Relaxed structures: V5Si3

One point defect at a time was put into V5Si3: Si vacancy; V vacancy (15-fold site); C interstitial. The perfect cell has 32 atoms. Its lattice was held, and the atoms relaxed.

A neutral Si vacancy in V5Si3 (P63/mcm), 32-atom cell, relaxed in PBE:
{"group": "Amm2", "cell": {"a": 9.668, "b": 12.326, "c": 7.117}, "sites": [["Si", "2b", 0.5, 0, 0.6083], ["Si", "4c", 0.2516, 0, 0.3882], ["Si", "4d", 0, 0.2019, 0.1965], ["Si", "4e", 0.5, 0.2009, 0.2042], ["Si", "8f", 0.2476, 0.1965, 0.8057], ["V", "2a", 0, 0, 0.2018], ["V", "2b", 0.5, 0, 0.2415], ["V", "4c", 0.2355, 0, 0.7457], ["V", "4d", 0, 0.1035, 0.8769], ["V", "4e", 0.5, 0.118, 0.8899], ["V", "8f", 0.1247, 0.1589, 0.5011], ["V", "8f", 0.2528, 0.1279, 0.126], ["V", "8f", 0.3737, 0.1666, 0.5024]]}

A neutral V vacancy (15-fold site) in V5Si3 (P63/mcm), 32-atom cell, relaxed in PBE:
{"group": "Amm2", "cell": {"a": 9.668, "b": 12.326, "c": 7.117}, "sites": [["Si", "2a", 0, 0, 0.4123], ["Si", "2b", 0.5, 0, 0.3838], ["Si", "4c", 0.243, 0, 0.6022], ["Si", "4d", 0, 0.1784, 0.8038], ["Si", "4e", 0.5, 0.1975, 0.7997], ["Si", "8f", 0.2525, 0.2007, 0.1995], ["V", "2b", 0.5, 0, 0.7373], ["V", "4c", 0.2386, 0, 0.2305], ["V", "4d", 0, 0.1291, 0.142], ["V", "4e", 0.5, 0.1269, 0.1186], ["V", "8f", 0.1233, 0.1713, 0.4943], ["V", "8f", 0.2578, 0.1146, 0.8869], ["V", "8f", 0.376, 0.1654, 0.4987]]}

A neutral C interstitial in V5Si3 (P63/mcm), 32-atom cell, relaxed in PBE:
{"group": "P-31m", "cell": {"a": 7.117, "c": 9.668}, "sites": [["C", "1a", 0, 0, 0], ["Si", "6k", 0, 0.3945, 0.3754], ["Si", "6k", 0, 0.4016, 0.8712], ["V", "2c", "1/3", "2/3", 0], ["V", "2d", "1/3", "2/3", 0.5], ["V", "4h", "1/3", "2/3", 0.2513], ["V", "6k", 0, 0.2366, 0.1222], ["V", "6k", 0, 0.2468, 0.6253]]}
